Relaxed structures: In2GaAl2P5

One point defect at a time was put into In2GaAl2P5: P vacancy (next to 4 Al); P interstitial. The perfect cell has 30 atoms. Its lattice was held, and the atoms relaxed.

In2GaAl2P5 (I-4m2), relaxed in PBEsol (VASP):
{"group": "I-4m2", "cell": {"a": 3.973, "c": 28.174}, "sites": [["Al", "4e", 0, 0, 0.2028], ["Ga", "2a", 0, 0, 0], ["In", "4e", 0, 0, 0.3986], ["P", "2c", 0, 0.5, 0.25], ["P", "4f", 0, 0.5, 0.0464], ["P", "4f", 0, 0.5, 0.6565]]}

A neutral P vacancy (next to 4 Al) in In2GaAl2P5 (I-4m2), 30-atom cell, relaxed in PBEsol (VASP):
{"group": "F222", "cell": {"a": 5.618, "b": 16.855, "c": 28.174}, "sites": [["Al", "8h", 0.25, 0.25, 0.0477], ["Al", "16k", 0.2358, 0.0793, 0.9597], ["Ga", "4c", 0.25, 0.25, 0.25], ["Ga", "8i", 0.25, 0.0837, 0.75], ["In", "8h", 0.25, 0.25, 0.6463], ["In", "16k", 0.2444, 0.0824, 0.3533], ["P", "8f", 0, 0.167, 0.5], ["P", "8g", 0, 0, 0.2026], ["P", "8g", 0, 0, 0.412], ["P", "16k", 0.0005, 0.167, 0.7026], ["P", "16k", 0.0019, 0.1631, 0.9088]]}

A neutral P interstitial in In2GaAl2P5 (I-4m2), 30-atom cell, spin-polarized, relaxed in PBEsol (VASP):
31
Lattice="3.9727 3.9727 0 3.9727 -7.9453 0 -1.9863 -1.9863 -14.0869" pbc="T T T"
Ga 1.977 -6.017 -14.001
Ga 2.007 -2.022 -14.023
Ga 1.945 1.906 -14.024
P 1.978 -8.017 -12.743
P 1.973 -4.018 -12.743
P 1.975 -0.058 -12.73
In -0.01 -4.018 -11.224
In 3.962 -4.029 -11.227
In -0.013 -0.068 -11.224
P 3.97 -6.02 -9.702
P -0.011 -2.043 -9.696
P 3.954 -2.039 -9.702
Al 1.975 -6.015 -8.442
Al 1.963 -2.058 -8.429
Al 1.987 1.945 -8.43
P 1.975 -0.057 -7.155
P 1.99 -4.044 -7.118
P 5.933 -4.014 -7.119
Al 3.97 -7.799 -5.879
Al 3.953 -0.258 -5.878
Al 3.962 -4.028 -5.775
P 3.971 -5.91 -4.452
P 3.952 -2.147 -4.451
P 0.009 -0.962 -3.88
P 3.943 0.852 -3.881
In 5.948 -2.044 -2.888
In 5.779 -6.031 -2.713
In 2.144 -2.032 -2.71
P 2.014 -4.075 -1.236
P 5.91 -3.987 -1.239
P 1.976 -0.058 -1.151
